MgCdGe (F-43m)

MgCdGe was derived from Mg2Ge (Fm-3m) by replacing 50% of the Mg by Cd in an ordered pattern.

How was it computed?
We optimised the atoms and lattice with plane-wave r2SCAN in our DFT code, keeping the symmetry. For comparison we relaxed it with PBEsol (our DFT code) and the machine-learned potential PET-OMAD-S.

Computing times, on virtual CPUs of a shared Intel Xeon server
Method | k-points | One run
r2SCAN (our DFT code) | 8×8×8 | 29 s on 1 CPU
r2SCAN (VASP) | 8×8×8 | not given
PBEsol (our DFT code) | 8×8×8 | 19 s on 1 CPU
r2SCAN+D3(BJ)-ATM+SOC (our DFT code) | 8×8×8 | 64 s on 1 CPU
MS0 (VASP) | 8×8×8 | not given
HISS (our DFT code) | 4×4×4 | 82 s on 1 CPU
HSE06 (VASP) | 4×4×4 | not given
PET-OMAD-S | n/a | under 1 s on 1 CPU
One run is the wall time to compute the 3-atom cell from scratch, at fixed geometry with those k-points, plus any analysis of its bands, orbitals and charges, which differs between methods. Semilocal runs correct the energies, forces and stresses of HISS (our DFT code) and HSE06 (VASP) for a coarse k-mesh, and a single run's time leaves them out.

Where are the atoms?
The crystal is cubic (F-43m). Its primitive cell in JSON:
{"lattice_angstrom": [[0.0, 3.9277, -2.2677], [0.0, 3.9277, 2.2677], [3.7031, 2.6185, 0.0]], "species": ["Mg", "Cd", "Ge"], "fractional": [[0.25, 0.25, 0.25], [0.75, 0.75, 0.75], [0.0, 0.0, 0.0]]}

What does the calculation predict?
Formation energy (eV/atom): r2SCAN gives −0.145, PBEsol gives −0.110, PET-OMAD-S gives −0.119
Volume per atom (Å³): r2SCAN gives 21.99, PBEsol gives 21.72, PET-OMAD-S gives 21.66
Bulk modulus (GPa): PBEsol gives 54, PET-OMAD-S gives 54
Shear modulus (GPa): PBEsol gives 22, PET-OMAD-S gives 24
Debye temperature from elasticity (K): PBEsol gives 244, PET-OMAD-S gives 253
Highest TO phonon at Γ (cm⁻¹): PBEsol gives 207, PET-OMAD-S gives 205

It has no band gap in r2SCAN. It has none in HSE06 either. Local-orbital optB88-vdW in the program CP2K has no result, as it failed a test of convergence. The hybrid HSE06 in our DFT code has no result, as its electronic state failed the program's own checks.

What is known of its stability?
At 0 K, PBEsol finds no imaginary vibration at the zone centre.